Mg2NbAg3 (P4/mmm)

This crystal was derived from Mg2NbPd3 (P4/mmm) by replacing Pd by Ag.

How was it computed?
We optimised the atoms and lattice with plane-wave r2SCAN in our DFT code, keeping the symmetry. For comparison we relaxed it with the hybrid HSE06 (our DFT code).

Computing times, on virtual CPUs of a shared AMD EPYC server
Method | k-points | One run
r2SCAN (our DFT code) | 13×13×4 | 58 s on 1 CPU
r2SCAN+SOC (our DFT code) | 13×13×4 | 44 s on 2 CPUs
HSE06 (our DFT code) | 11×11×3 | 28 s on 6 CPUs
PBEsol+DMFT (w2dynamics) | 14×14×4 | not given
One run is the wall time to compute the 6-atom cell from scratch, at fixed geometry with those k-points, plus any analysis of its bands, orbitals and charges, which differs between methods. DMFT's k-points and times are for primitive cells, which can have fewer atoms, and one run covers its bands and all the iterations of its loop.

The plasma energy is the unscreened one, from the bands' slopes on the Fermi surface, which was sampled on a fine grid of its own, and not on the k-mesh. It is not the plasmon's energy, which is shifted by transitions between bands. Among metals that have been measured, Drude fits to optical data mostly come within 10% of such values for simple and noble metals. They are up to about 40% lower for transition metals and their compounds, and lower still for strongly correlated ones. The mean over directions is a root mean square, and can be far from the value in any one direction: here the values in the basal plane and along c differ by a factor of up to 1.5. The resistivity is only the part that phonons cause in a perfect, ordered crystal, by the Boltzmann equation with harmonic phonons and no thermal expansion. In tests, half of 74 compounds measured 1.1 to 2 times r2SCAN's value, or 1.2 to 2.1 times PBEsol's, in part from their defects. A quarter measured more, carbides often several times as much, and a few about a third less than was computed. The mean over directions is the inverse of the mean conductivity, and is near a polycrystal's value. HSE06 tends to make a metal's bands too wide and its moments too large, so a GGA is often nearer to measurement.

Where are the atoms?
The crystal is tetragonal (P4/mmm). Its primitive cell in POSCAR format:
Mg2NbAg3
1.0
2.9935 0 0
0 2.9935 0
0 0 11.8399
Mg Nb Ag
2 1 3
Direct
0 0 0.334
0 0 0.666
0 0 0
0.5 0.5 0.5
0.5 0.5 0.1717
0.5 0.5 0.8283

What does the calculation predict?
Property | r2SCAN | HSE06
Formation energy (eV/atom) | 0.007 | 0.015
Volume per atom (Å³) | 17.68 | 17.90
Resistivity from phonons at 300 K (mean over directions), in μΩ cm | 11.8 | n/a
Drude plasma energy (mean over directions), in eV | 6.06 | n/a

It has no band gap in r2SCAN. It has none in HSE06 either. Local-orbital PBEsol in the program CP2K has no result, as its relaxation didn't settle in 14 steps. Dynamical mean-field theory (PBEsol+DMFT in w2dynamics; U = 3 eV and J = 0.48 eV on Nb d) describes the paramagnet at 600 K. Such results depend on U and J. The paramagnet is a Fermi liquid. It has a mass enhancement of 1.1 and no large unscreened d moment.

What is known of its stability?
At 0 K, r2SCAN finds no imaginary vibration in a supercell of 192 atoms.